Computed properties of Cr8Al (I4/mmm)

This crystal was modelled from Fe8Al (I4/mmm) by replacing Fe by Cr.

Method
Structure relaxed by PBEsol in the program Quantum ESPRESSO. Relaxed separately: the machine-learned potential PET-OMat-S and r2SCAN (VASP).

Computing times, on virtual CPUs of a shared Intel Xeon server
Method | k-points | One run
PBEsol (Quantum ESPRESSO) | 12×12×12 | 4.9 min on 8 CPUs
r2SCAN-L (VASP) | 12×12×12 | not given
r2SCAN (VASP) | 12×12×12 | not given
PET-OMat-S | n/a | under 1 s on 1 CPU
One run is the wall time to compute the 9-atom cell from scratch, at fixed geometry with those k-points, plus any analysis of its bands, orbitals and charges, which differs between methods.

The properties listed below are for a state with no moment on Cr. The density of states is a broadened average over interpolated bands, and can be 20% or more from the value at the Fermi level itself.

Properties
Property | Method and value
Formation energy (eV/atom) | PBEsol gives −0.009, PET-OMat-S gives −0.023, r2SCAN gives 0.224
Volume per atom (Å³) | PBEsol gives 11.45, PET-OMat-S gives 11.84, r2SCAN gives 11.53
Bulk modulus (GPa) | PET-OMat-S gives 177
Density of states at E_F (states/eV per atom) | PBEsol gives 0.73, r2SCAN gives 0.69

It has no band gap in PBEsol, and the states at the Fermi level are mainly Cr d.

Stability
At 0 K, PET-OMat-S finds no imaginary vibration in a supercell of 18 atoms.

Structure
The crystal is tetragonal (I4/mmm). Its primitive cell in POSCAR format:
Cr8Al
1.0
0 0 -2.8227
4.2719 -4.2719 -1.4114
-4.2719 -4.2719 1.4114
Al Cr
1 8
Direct
0 0 0
0.6736 0 0.3473
0.3264 0 0.6527
0.3264 0.3473 0
0.6736 0.6527 0
0.6682 0.3318 0.6682
0.3318 0.6682 0.3318
0 0.6682 0.6682
0 0.3318 0.3318